Relaxed structures: Rb2SiH5F

One point defect at a time was put into Rb2SiH5F: H vacancy (site 1 of 2); F vacancy; Rb vacancy. The perfect cell has 36 atoms. Its lattice was held, and the atoms relaxed.

Rb2SiH5F (I4mm), relaxed in r2SCAN (VASP):
{"group": "I4mm", "cell": {"a": 5.75, "c": 8.276}, "sites": [["F", "2a", 0, 0, 0.4558], ["H", "2a", 0, 0, 0.0484], ["H", "8c", 0.1951, 0.1951, 0.2425], ["Rb", "4b", 0, 0.5, 0.4985], ["Si", "2a", 0, 0, 0.2392]]}

Rb2SiH5F (I4mm), relaxed in SOGGA (VASP):
{"group": "I4mm", "cell": {"a": 5.703, "c": 8.119}, "sites": [["F", "2a", 0, 0, 0.46], ["H", "2a", 0, 0, 0.0428], ["H", "8c", 0.1989, 0.1989, 0.2423], ["Rb", "4b", 0, 0.5, 0.4997], ["Si", "2a", 0, 0, 0.2392]]}

A neutral H vacancy (site 1 of 2) in Rb2SiH5F (I4mm), 36-atom cell, spin-polarized, relaxed in r2SCAN (VASP):
{"group": "I4mm", "cell": {"a": 8.132, "c": 16.553}, "sites": [["F", "2a", 0, 0, 0.2716], ["F", "2a", 0, 0, 0.7738], ["F", "4b", 0, 0.5, 0.0218], ["H", "2a", 0, 0, 0.4756], ["H", "4b", 0, 0.5, 0.2254], ["H", "8d", 0, 0.195, 0.3784], ["H", "8d", 0, 0.1963, 0.8809], ["H", "8d", 0, 0.3048, 0.6285], ["H", "8d", 0, 0.3049, 0.1284], ["Rb", "8c", 0.2485, 0.2485, 0.2499], ["Rb", "8c", 0.2495, 0.2495, 0.5004], ["Si", "2a", 0, 0, 0.3802], ["Si", "2a", 0, 0, 0.8798], ["Si", "4b", 0, 0.5, 0.13]]}

A neutral H vacancy (site 1 of 2) in Rb2SiH5F (I4mm), 36-atom cell, spin-polarized, relaxed in PBEsol (VASP):
{"group": "I4mm", "cell": {"a": 8.076, "c": 16.318}, "sites": [["F", "2a", 0, 0, 0.27], ["F", "2a", 0, 0, 0.7725], ["F", "4b", 0, 0.5, 0.02], ["H", "2a", 0, 0, 0.478], ["H", "4b", 0, 0.5, 0.2276], ["H", "8d", 0, 0.1982, 0.3786], ["H", "8d", 0, 0.1994, 0.8816], ["H", "8d", 0, 0.3015, 0.6285], ["H", "8d", 0, 0.3016, 0.1283], ["Rb", "8c", 0.2484, 0.2484, 0.2492], ["Rb", "8c", 0.2491, 0.2491, 0.5], ["Si", "2a", 0, 0, 0.3804], ["Si", "2a", 0, 0, 0.8803], ["Si", "4b", 0, 0.5, 0.13]]}

A neutral H vacancy (site 1 of 2) in Rb2SiH5F (I4mm), 36-atom cell, spin-polarized, relaxed in SOGGA (VASP):
{"group": "I4mm", "cell": {"a": 8.065, "c": 16.239}, "sites": [["F", "2a", 0, 0, 0.2698], ["F", "2a", 0, 0, 0.7719], ["F", "4b", 0, 0.5, 0.0197], ["H", "2a", 0, 0, 0.4786], ["H", "4b", 0, 0.5, 0.2281], ["H", "8d", 0, 0.1988, 0.3787], ["H", "8d", 0, 0.2, 0.8814], ["H", "8d", 0, 0.3009, 0.6285], ["H", "8d", 0, 0.301, 0.1284], ["Rb", "8c", 0.2484, 0.2484, 0.2492], ["Rb", "8c", 0.2491, 0.2491, 0.5], ["Si", "2a", 0, 0, 0.3804], ["Si", "2a", 0, 0, 0.8801], ["Si", "4b", 0, 0.5, 0.13]]}

A neutral F vacancy in Rb2SiH5F (I4mm), 36-atom cell, spin-polarized, relaxed in r2SCAN (VASP):
{"group": "I4mm", "cell": {"a": 8.132, "c": 16.553}, "sites": [["F", "2a", 0, 0, 0.2732], ["F", "4b", 0, 0.5, 0.0236], ["H", "2a", 0, 0, 0.4774], ["H", "2a", 0, 0, 0.9688], ["H", "4b", 0, 0.5, 0.2271], ["H", "8d", 0, 0.1949, 0.3802], ["H", "8d", 0, 0.1993, 0.8728], ["H", "8d", 0, 0.3045, 0.6304], ["H", "8d", 0, 0.3049, 0.13], ["Rb", "8c", 0.2482, 0.2482, 0.2524], ["Rb", "8c", 0.2497, 0.2497, 0.0011], ["Si", "2a", 0, 0, 0.382], ["Si", "2a", 0, 0, 0.874], ["Si", "4b", 0, 0.5, 0.1319]]}

A neutral F vacancy in Rb2SiH5F (I4mm), 36-atom cell, spin-polarized, relaxed in PBEsol (VASP):
{"group": "I4mm", "cell": {"a": 8.076, "c": 16.318}, "sites": [["F", "2a", 0, 0, 0.2714], ["F", "4b", 0, 0.5, 0.0223], ["H", "2a", 0, 0, 0.4794], ["H", "2a", 0, 0, 0.9699], ["H", "4b", 0, 0.5, 0.2297], ["H", "8d", 0, 0.1983, 0.3801], ["H", "8d", 0, 0.2026, 0.8722], ["H", "8d", 0, 0.3011, 0.6308], ["H", "8d", 0, 0.3017, 0.1303], ["Rb", "8c", 0.2488, 0.2488, 0.252], ["Rb", "8c", 0.2498, 0.2498, 0.5006], ["Si", "2a", 0, 0, 0.3817], ["Si", "2a", 0, 0, 0.8732], ["Si", "4b", 0, 0.5, 0.1322]]}

A neutral F vacancy in Rb2SiH5F (I4mm), 36-atom cell, spin-polarized, relaxed in SOGGA (VASP):
{"group": "I4mm", "cell": {"a": 8.065, "c": 16.239}, "sites": [["F", "2a", 0, 0, 0.2708], ["F", "4b", 0, 0.5, 0.0219], ["H", "2a", 0, 0, 0.4798], ["H", "2a", 0, 0, 0.9708], ["H", "4b", 0, 0.5, 0.2302], ["H", "8d", 0, 0.1989, 0.3799], ["H", "8d", 0, 0.2031, 0.8725], ["H", "8d", 0, 0.3005, 0.6308], ["H", "8d", 0, 0.3011, 0.1303], ["Rb", "8c", 0.2492, 0.2492, 0.2519], ["Rb", "8c", 0.2496, 0.2496, 0.5006], ["Si", "2a", 0, 0, 0.3814], ["Si", "2a", 0, 0, 0.8734], ["Si", "4b", 0, 0.5, 0.1321]]}

A neutral Rb vacancy in Rb2SiH5F (I4mm), 36-atom cell, spin-polarized, relaxed in r2SCAN (VASP):
{"group": "Fmm2", "cell": {"a": 11.5, "b": 11.5, "c": 16.553}, "sites": [["F", "8c", 0, 0.2452, 0.5194], ["F", "8d", 0.237, 0, 0.7761], ["H", "8c", 0, 0.2388, 0.7226], ["H", "8d", 0.2445, 0, 0.9781], ["H", "16e", 0.0969, 0.1442, 0.6243], ["H", "16e", 0.0978, 0.1618, 0.1266], ["H", "16e", 0.1432, 0.097, 0.8835], ["H", "16e", 0.1628, 0.0979, 0.3805], ["Rb", "4a", 0, 0, 0.0126], ["Rb", "4a", 0, 0, 0.4888], ["Rb", "4a", 0, 0, 0.7505], ["Rb", "8b", 0.25, 0.25, 0.0009], ["Rb", "8b", 0.25, 0.25, 0.251], ["Si", "8c", 0, 0.2429, 0.6285], ["Si", "8d", 0.242, 0, 0.8824]]}

A neutral Rb vacancy in Rb2SiH5F (I4mm), 36-atom cell, spin-polarized, relaxed in PBEsol (VASP):
{"group": "Fmm2", "cell": {"a": 11.421, "b": 11.421, "c": 16.318}, "sites": [["F", "8c", 0, 0.245, 0.5173], ["F", "8d", 0.2376, 0, 0.7746], ["H", "8c", 0, 0.2379, 0.7244], ["H", "8d", 0.2438, 0, 0.9807], ["H", "16e", 0.0985, 0.1419, 0.6238], ["H", "16e", 0.0995, 0.1608, 0.1264], ["H", "16e", 0.1413, 0.0986, 0.8838], ["H", "16e", 0.1616, 0.0995, 0.3811], ["Rb", "4a", 0, 0, 0.0128], ["Rb", "4a", 0, 0, 0.4881], ["Rb", "4a", 0, 0, 0.7501], ["Rb", "8b", 0.25, 0.25, 0.0006], ["Rb", "8b", 0.25, 0.25, 0.2504], ["Si", "8c", 0, 0.2423, 0.6281], ["Si", "8d", 0.2416, 0, 0.8828]]}

A neutral Rb vacancy in Rb2SiH5F (I4mm), 36-atom cell, spin-polarized, relaxed in SOGGA (VASP):
{"group": "Fmm2", "cell": {"a": 11.405, "b": 11.405, "c": 16.239}, "sites": [["F", "8c", 0, 0.2449, 0.5169], ["F", "8d", 0.2381, 0, 0.7743], ["H", "8c", 0, 0.2379, 0.7248], ["H", "8d", 0.2437, 0, 0.9813], ["H", "16e", 0.0987, 0.1415, 0.6237], ["H", "16e", 0.0997, 0.1606, 0.1263], ["H", "16e", 0.141, 0.0988, 0.8837], ["H", "16e", 0.1613, 0.0998, 0.3813], ["Rb", "4a", 0, 0, 0.0127], ["Rb", "4a", 0, 0, 0.488], ["Rb", "4a", 0, 0, 0.7501], ["Rb", "8b", 0.25, 0.25, 0.0006], ["Rb", "8b", 0.25, 0.25, 0.2504], ["Si", "8c", 0, 0.2422, 0.6279], ["Si", "8d", 0.2417, 0, 0.8828]]}
